Relaxed structures: GeSi6C

Hydrostatic pressure was applied to GeSi6C. The atoms and the lattice relaxed at each pressure.

GeSi6C (R3m), relaxed in LDA (VASP):
{"group": "R3m", "cell": {"a": 3.685, "c": 36.346}, "sites": [["C", "3a", 0, 0, 0.1221], ["Ge", "3a", 0, 0, 0.8053], ["Si", "3a", 0, 0, 0.0701], ["Si", "3a", 0, 0, 0.3153], ["Si", "3a", 0, 0, 0.3795], ["Si", "3a", 0, 0, 0.561], ["Si", "3a", 0, 0, 0.6253], ["Si", "3a", 0, 0, 0.8712]]}

GeSi6C (R3m), relaxed in MS1 (VASP):
{"group": "R3m", "cell": {"a": 3.726, "c": 36.42}, "sites": [["C", "3a", 0, 0, 0.1219], ["Ge", "3a", 0, 0, 0.8055], ["Si", "3a", 0, 0, 0.0698], ["Si", "3a", 0, 0, 0.3152], ["Si", "3a", 0, 0, 0.3797], ["Si", "3a", 0, 0, 0.5609], ["Si", "3a", 0, 0, 0.6255], ["Si", "3a", 0, 0, 0.8715]]}

GeSi6C (R3m), relaxed in HSE12s+SOC (our DFT code):
{"group": "R3m", "cell": {"a": 3.697, "c": 36.439}, "sites": [["C", "3a", 0, 0, 0.122], ["Ge", "3a", 0, 0, 0.8053], ["Si", "3a", 0, 0, 0.0701], ["Si", "3a", 0, 0, 0.3153], ["Si", "3a", 0, 0, 0.3796], ["Si", "3a", 0, 0, 0.561], ["Si", "3a", 0, 0, 0.6254], ["Si", "3a", 0, 0, 0.8713]]}

GeSi6C (R3m), at 5 GPa, relaxed in r2SCAN (our DFT code):
{"group": "R3m", "cell": {"a": 3.652, "c": 36.057}, "sites": [["C", "3a", 0, 0, 0.8777], ["Ge", "3a", 0, 0, 0.1945], ["Si", "3a", 0, 0, 0.1289], ["Si", "3a", 0, 0, 0.3748], ["Si", "3a", 0, 0, 0.439], ["Si", "3a", 0, 0, 0.6206], ["Si", "3a", 0, 0, 0.6847], ["Si", "3a", 0, 0, 0.9299]]}

GeSi6C (R3m), at 5 GPa, relaxed in PBEsol (our DFT code):
{"group": "R3m", "cell": {"a": 3.637, "c": 36.053}, "sites": [["C", "3a", 0, 0, 0.1226], ["Ge", "3a", 0, 0, 0.8053], ["Si", "3a", 0, 0, 0.0704], ["Si", "3a", 0, 0, 0.3154], ["Si", "3a", 0, 0, 0.3794], ["Si", "3a", 0, 0, 0.561], ["Si", "3a", 0, 0, 0.6251], ["Si", "3a", 0, 0, 0.8708]]}

GeSi6C (R3m), at 5 GPa, relaxed in LDA (VASP):
{"group": "R3m", "cell": {"a": 3.625, "c": 35.919}, "sites": [["C", "3a", 0, 0, 0.1225], ["Ge", "3a", 0, 0, 0.8053], ["Si", "3a", 0, 0, 0.0703], ["Si", "3a", 0, 0, 0.3154], ["Si", "3a", 0, 0, 0.3794], ["Si", "3a", 0, 0, 0.5611], ["Si", "3a", 0, 0, 0.6251], ["Si", "3a", 0, 0, 0.8709]]}

GeSi6C (R3m), at 5 GPa, relaxed in MS1 (VASP):
{"group": "R3m", "cell": {"a": 3.666, "c": 35.982}, "sites": [["C", "3a", 0, 0, 0.8777], ["Ge", "3a", 0, 0, 0.1946], ["Si", "3a", 0, 0, 0.1288], ["Si", "3a", 0, 0, 0.3746], ["Si", "3a", 0, 0, 0.4391], ["Si", "3a", 0, 0, 0.6204], ["Si", "3a", 0, 0, 0.6847], ["Si", "3a", 0, 0, 0.93]]}

GeSi6C (R3m), at 5 GPa, relaxed in HSE06 (our DFT code):
{"group": "R3m", "cell": {"a": 3.644, "c": 36.05}, "sites": [["C", "3a", 0, 0, 0.8776], ["Ge", "3a", 0, 0, 0.1947], ["Si", "3a", 0, 0, 0.129], ["Si", "3a", 0, 0, 0.3748], ["Si", "3a", 0, 0, 0.439], ["Si", "3a", 0, 0, 0.6206], ["Si", "3a", 0, 0, 0.6846], ["Si", "3a", 0, 0, 0.9298]]}

GeSi6C (R3m), at 5 GPa, relaxed in HSE12s+SOC (our DFT code):
{"group": "R3m", "cell": {"a": 3.64, "c": 36.016}, "sites": [["C", "3a", 0, 0, 0.1224], ["Ge", "3a", 0, 0, 0.8053], ["Si", "3a", 0, 0, 0.0702], ["Si", "3a", 0, 0, 0.3154], ["Si", "3a", 0, 0, 0.3794], ["Si", "3a", 0, 0, 0.561], ["Si", "3a", 0, 0, 0.6252], ["Si", "3a", 0, 0, 0.871]]}

GeSi6C (R3m), at 10 GPa, relaxed in r2SCAN (our DFT code):
{"group": "R3m", "cell": {"a": 3.601, "c": 35.698}, "sites": [["C", "3a", 0, 0, 0.1227], ["Ge", "3a", 0, 0, 0.8055], ["Si", "3a", 0, 0, 0.0703], ["Si", "3a", 0, 0, 0.3154], ["Si", "3a", 0, 0, 0.3793], ["Si", "3a", 0, 0, 0.561], ["Si", "3a", 0, 0, 0.6251], ["Si", "3a", 0, 0, 0.8709]]}

GeSi6C (R3m), at 10 GPa, relaxed in PBEsol (our DFT code):
{"group": "R3m", "cell": {"a": 3.581, "c": 35.726}, "sites": [["C", "3a", 0, 0, 0.1229], ["Ge", "3a", 0, 0, 0.8052], ["Si", "3a", 0, 0, 0.0706], ["Si", "3a", 0, 0, 0.3156], ["Si", "3a", 0, 0, 0.3792], ["Si", "3a", 0, 0, 0.5611], ["Si", "3a", 0, 0, 0.6248], ["Si", "3a", 0, 0, 0.8705]]}

GeSi6C (R3m), at 10 GPa, relaxed in LDA (VASP):
{"group": "R3m", "cell": {"a": 3.572, "c": 35.592}, "sites": [["C", "3a", 0, 0, 0.8772], ["Ge", "3a", 0, 0, 0.1947], ["Si", "3a", 0, 0, 0.1294], ["Si", "3a", 0, 0, 0.3751], ["Si", "3a", 0, 0, 0.4389], ["Si", "3a", 0, 0, 0.6208], ["Si", "3a", 0, 0, 0.6844], ["Si", "3a", 0, 0, 0.9295]]}

GeSi6C (R3m), at 10 GPa, relaxed in MS1 (VASP):
{"group": "R3m", "cell": {"a": 3.613, "c": 35.629}, "sites": [["C", "3a", 0, 0, 0.1226], ["Ge", "3a", 0, 0, 0.8055], ["Si", "3a", 0, 0, 0.0701], ["Si", "3a", 0, 0, 0.3153], ["Si", "3a", 0, 0, 0.3795], ["Si", "3a", 0, 0, 0.5609], ["Si", "3a", 0, 0, 0.6252], ["Si", "3a", 0, 0, 0.871]]}

GeSi6C (R3m), at 10 GPa, relaxed in HSE06 (our DFT code):
{"group": "R3m", "cell": {"a": 3.593, "c": 35.699}, "sites": [["C", "3a", 0, 0, 0.1227], ["Ge", "3a", 0, 0, 0.8053], ["Si", "3a", 0, 0, 0.0703], ["Si", "3a", 0, 0, 0.3155], ["Si", "3a", 0, 0, 0.3793], ["Si", "3a", 0, 0, 0.5611], ["Si", "3a", 0, 0, 0.625], ["Si", "3a", 0, 0, 0.8708]]}

GeSi6C (R3m), at 10 GPa, relaxed in HSE12s+SOC (our DFT code):
{"group": "R3m", "cell": {"a": 3.59, "c": 35.67}, "sites": [["C", "3a", 0, 0, 0.1227], ["Ge", "3a", 0, 0, 0.8053], ["Si", "3a", 0, 0, 0.0704], ["Si", "3a", 0, 0, 0.3155], ["Si", "3a", 0, 0, 0.3793], ["Si", "3a", 0, 0, 0.5611], ["Si", "3a", 0, 0, 0.6251], ["Si", "3a", 0, 0, 0.8708]]}

GeSi6C (R3m), at 15 GPa, relaxed in r2SCAN (our DFT code):
{"group": "R3m", "cell": {"a": 3.555, "c": 35.401}, "sites": [["C", "3a", 0, 0, 0.1229], ["Ge", "3a", 0, 0, 0.8054], ["Si", "3a", 0, 0, 0.0704], ["Si", "3a", 0, 0, 0.3155], ["Si", "3a", 0, 0, 0.3792], ["Si", "3a", 0, 0, 0.5611], ["Si", "3a", 0, 0, 0.6249], ["Si", "3a", 0, 0, 0.8706]]}

GeSi6C (R3m), at 15 GPa, relaxed in PBEsol (our DFT code):
{"group": "R3m", "cell": {"a": 3.53, "c": 35.496}, "sites": [["C", "3a", 0, 0, 0.1232], ["Ge", "3a", 0, 0, 0.8052], ["Si", "3a", 0, 0, 0.071], ["Si", "3a", 0, 0, 0.3158], ["Si", "3a", 0, 0, 0.379], ["Si", "3a", 0, 0, 0.5611], ["Si", "3a", 0, 0, 0.6246], ["Si", "3a", 0, 0, 0.8701]]}

GeSi6C (R3m), at 15 GPa, relaxed in LDA (VASP):
{"group": "R3m", "cell": {"a": 3.522, "c": 35.366}, "sites": [["C", "3a", 0, 0, 0.1231], ["Ge", "3a", 0, 0, 0.8052], ["Si", "3a", 0, 0, 0.0708], ["Si", "3a", 0, 0, 0.3158], ["Si", "3a", 0, 0, 0.379], ["Si", "3a", 0, 0, 0.5612], ["Si", "3a", 0, 0, 0.6246], ["Si", "3a", 0, 0, 0.8703]]}

GeSi6C (R3m), at 15 GPa, relaxed in MS1 (VASP):
{"group": "R3m", "cell": {"a": 3.568, "c": 35.335}, "sites": [["C", "3a", 0, 0, 0.1229], ["Ge", "3a", 0, 0, 0.8055], ["Si", "3a", 0, 0, 0.0703], ["Si", "3a", 0, 0, 0.3154], ["Si", "3a", 0, 0, 0.3793], ["Si", "3a", 0, 0, 0.5609], ["Si", "3a", 0, 0, 0.625], ["Si", "3a", 0, 0, 0.8707]]}

GeSi6C (R3m), at 15 GPa, relaxed in HSE06 (our DFT code):
{"group": "R3m", "cell": {"a": 3.549, "c": 35.404}, "sites": [["C", "3a", 0, 0, 0.1229], ["Ge", "3a", 0, 0, 0.8053], ["Si", "3a", 0, 0, 0.0705], ["Si", "3a", 0, 0, 0.3155], ["Si", "3a", 0, 0, 0.3792], ["Si", "3a", 0, 0, 0.5611], ["Si", "3a", 0, 0, 0.6249], ["Si", "3a", 0, 0, 0.8705]]}

GeSi6C (R3m), at 15 GPa, relaxed in HSE12s+SOC (our DFT code):
{"group": "R3m", "cell": {"a": 3.547, "c": 35.379}, "sites": [["C", "3a", 0, 0, 0.8771], ["Ge", "3a", 0, 0, 0.1947], ["Si", "3a", 0, 0, 0.1295], ["Si", "3a", 0, 0, 0.3751], ["Si", "3a", 0, 0, 0.4389], ["Si", "3a", 0, 0, 0.6208], ["Si", "3a", 0, 0, 0.6845], ["Si", "3a", 0, 0, 0.9295]]}
